Relaxed structures: Ga2Al3P3As2

A uniaxial stress strained Ga2Al3P3As2 along [0001]. Positive strain is tensile. Indices refer to the conventional cell of the ordered crystal (R3m). The atoms and the rest of the lattice relaxed, so that the only stress is the imposed one.

Ga2Al3P3As2 (R3m), +0.75% uniaxial strain along [0001], relaxed in PBE (VASP):
{"group": "R3m", "cell": {"a": 3.953, "c": 48.849}, "sites": [["Al", "3a", 0, 0, 0.4009], ["Al", "3a", 0, 0, 0.6], ["Al", "3a", 0, 0, 0.7992], ["As", "3a", 0, 0, 0.2487], ["As", "3a", 0, 0, 0.6509], ["Ga", "3a", 0, 0, 0.0027], ["Ga", "3a", 0, 0, 0.1976], ["P", "3a", 0, 0, 0.0518], ["P", "3a", 0, 0, 0.45], ["P", "3a", 0, 0, 0.8482]]}

Ga2Al3P3As2 (R3m), +1.5% uniaxial strain along [0001], relaxed in PBE (VASP):
{"group": "R3m", "cell": {"a": 3.947, "c": 49.213}, "sites": [["Al", "3a", 0, 0, 0.401], ["Al", "3a", 0, 0, 0.6001], ["Al", "3a", 0, 0, 0.7993], ["As", "3a", 0, 0, 0.2486], ["As", "3a", 0, 0, 0.6509], ["Ga", "3a", 0, 0, 0.0027], ["Ga", "3a", 0, 0, 0.1977], ["P", "3a", 0, 0, 0.0517], ["P", "3a", 0, 0, 0.4499], ["P", "3a", 0, 0, 0.8481]]}

Ga2Al3P3As2 (R3m), +2.25% uniaxial strain along [0001], relaxed in PBE (VASP):
{"group": "R3m", "cell": {"a": 3.942, "c": 49.576}, "sites": [["Al", "3a", 0, 0, 0.401], ["Al", "3a", 0, 0, 0.6002], ["Al", "3a", 0, 0, 0.7993], ["As", "3a", 0, 0, 0.2486], ["As", "3a", 0, 0, 0.6508], ["Ga", "3a", 0, 0, 0.0028], ["Ga", "3a", 0, 0, 0.1977], ["P", "3a", 0, 0, 0.0516], ["P", "3a", 0, 0, 0.4498], ["P", "3a", 0, 0, 0.848]]}

Ga2Al3P3As2 (R3m), +2.25% uniaxial strain along [0001], other dimensions held, relaxed in PBE (VASP):
{"group": "R3m", "cell": {"a": 3.958, "c": 49.576}, "sites": [["Al", "3a", 0, 0, 0.401], ["Al", "3a", 0, 0, 0.6001], ["Al", "3a", 0, 0, 0.7993], ["As", "3a", 0, 0, 0.2486], ["As", "3a", 0, 0, 0.6509], ["Ga", "3a", 0, 0, 0.0028], ["Ga", "3a", 0, 0, 0.1977], ["P", "3a", 0, 0, 0.0517], ["P", "3a", 0, 0, 0.4499], ["P", "3a", 0, 0, 0.8481]]}
